Hexagonal Ti4CuGaC2 from first principles

The starting structure is a calculated one from the Open Quantum Materials Database.

How was it computed?
Our DFT code relaxed the cell in r2SCAN, with our DFT code's soft PAW datasets, plane waves to 500 eV, Gaussian smearing of 0.1 eV. That geometry also served for the hybrid HSE06 (our DFT code). A copy was also relaxed with PBEsol (our DFT code) and the machine-learned potential SevenNet-0.

Computing times, on virtual CPUs of a shared AMD EPYC server
Method | k-points | One run
r2SCAN (our DFT code) | 15×15×3 | 58 s on 1 CPU
r2SCAN (GPAW) | 15×15×3 | not given
PBEsol (our DFT code) | 15×15×3 | 35 s on 1 CPU
rMS-RPBEl (VASP) | 15×15×3 | not given
SCAN (GPAW) | 15×15×3 | not given
HSE06 (our DFT code) | 12×12×3 | 90 s on 6 CPUs
HSE12 (our DFT code) | 12×12×3 | 91 s on 6 CPUs
SevenNet-0 | n/a | under 1 s on 1 CPU
One run is the wall time to compute the 8-atom cell from scratch, at fixed geometry with those k-points, plus any analysis of its bands, orbitals and charges, which differs between methods.

The formation energy's elemental references include diamond-cubic C. HSE06 tends to make a metal's bands too wide and its moments too large, so a GGA is often nearer to measurement. The density of states is a broadened average over interpolated bands, and can be 20% or more from the value at the Fermi level itself.

What does the calculation predict?
Property | r2SCAN | HSE06 | PBEsol | SevenNet-0
Formation energy (eV/atom) | −0.688 | n/a | −0.639 | −0.701
Volume per atom (Å³) | 13.26 | n/a | 12.97 | 13.40
Density of states at E_F (states/eV per atom) | 0.67 | 0.55 | 0.70 | n/a
Highest phonon at Γ (cm⁻¹) | n/a | n/a | 648 | 562

It has no band gap in r2SCAN, and the states at the Fermi level are mainly Ti d. It has none in HSE06 or HSE12 either.

What is known of its stability?
At 0 K, PBEsol finds it unstable against strain.

Where are the atoms?
The crystal is hexagonal (P-6m2). Its primitive cell in extended XYZ format, in Å:
8
Lattice="3.0401 0 0 -1.52 2.6328 0 0 0 13.2491" pbc="T T T"
C 1.52 0.878 3.277
C 1.52 0.878 9.972
Ti 0 0 4.425
Ti 0 0 8.824
Ti 0 1.755 2.088
Ti 0 1.755 11.161
Cu 0 0 0
Ga 0 1.755 6.625